Relaxed structures: Ba2Zn2O2SeTe

In Ba2Zn2O2SeTe, every Ba atom was replaced by Ca or Sr. Each began in the structure of Ba2Zn2O2SeTe, and the atoms and the lattice relaxed within its symmetry.

Ba2Zn2O2SeTe (P3m1), relaxed in PBEsol:
{"group": "P3m1", "cell": {"a": 4.209, "c": 12.341}, "sites": [["Ba", "1a", 0, 0, 0.9997], ["Ba", "1b", "1/3", "2/3", 0.4814], ["O", "1c", "2/3", "1/3", 0.423], ["O", "1c", "2/3", "1/3", 0.9418], ["Se", "1b", "1/3", "2/3", 0.2028], ["Te", "1a", 0, 0, 0.7032], ["Zn", "1c", "2/3", "1/3", 0.2702], ["Zn", "1c", "2/3", "1/3", 0.7887]]}

Ca2Zn2O2SeTe (P3m1), relaxed in PBEsol:
{"group": "P3m1", "cell": {"a": 3.924, "c": 11.741}, "sites": [["Ca", "1a", 0, 0, 0.9975], ["Ca", "1b", "1/3", "2/3", 0.4771], ["O", "1c", "2/3", "1/3", 0.4345], ["O", "1c", "2/3", "1/3", 0.9549], ["Se", "1b", "1/3", "2/3", 0.1915], ["Te", "1a", 0, 0, 0.6894], ["Zn", "1c", "2/3", "1/3", 0.2726], ["Zn", "1c", "2/3", "1/3", 0.7933]]}

Sr2Zn2O2SeTe (P3m1), relaxed in PBEsol:
{"group": "P3m1", "cell": {"a": 4.073, "c": 11.96}, "sites": [["O", "1c", "2/3", "1/3", 0.4289], ["O", "1c", "2/3", "1/3", 0.9489], ["Se", "1b", "1/3", "2/3", 0.1967], ["Sr", "1a", 0, 0, 0.9991], ["Sr", "1b", "1/3", "2/3", 0.4793], ["Te", "1a", 0, 0, 0.696], ["Zn", "1c", "2/3", "1/3", 0.271], ["Zn", "1c", "2/3", "1/3", 0.7909]]}

Sr2Zn2O2SeTe (P3m1), held on the lattice of Ba2Zn2O2SeTe, relaxed in r2SCAN:
{"group": "P3m1", "cell": {"a": 4.249, "c": 12.515}, "sites": [["O", "1c", "2/3", "1/3", 0.4259], ["O", "1c", "2/3", "1/3", 0.9455], ["Se", "1b", "1/3", "2/3", 0.2027], ["Sr", "1a", 0, 0, 0.9935], ["Sr", "1b", "1/3", "2/3", 0.4737], ["Te", "1a", 0, 0, 0.7032], ["Zn", "1c", "2/3", "1/3", 0.2737], ["Zn", "1c", "2/3", "1/3", 0.7927]]}

Sr2Zn2O2SeTe (P3m1), held on the lattice of Ba2Zn2O2SeTe, relaxed in PBEsol:
{"group": "P3m1", "cell": {"a": 4.209, "c": 12.341}, "sites": [["O", "1c", "2/3", "1/3", 0.4275], ["O", "1c", "2/3", "1/3", 0.9471], ["Se", "1b", "1/3", "2/3", 0.2019], ["Sr", "1a", 0, 0, 0.9933], ["Sr", "1b", "1/3", "2/3", 0.4736], ["Te", "1a", 0, 0, 0.7021], ["Zn", "1c", "2/3", "1/3", 0.2731], ["Zn", "1c", "2/3", "1/3", 0.7923]]}
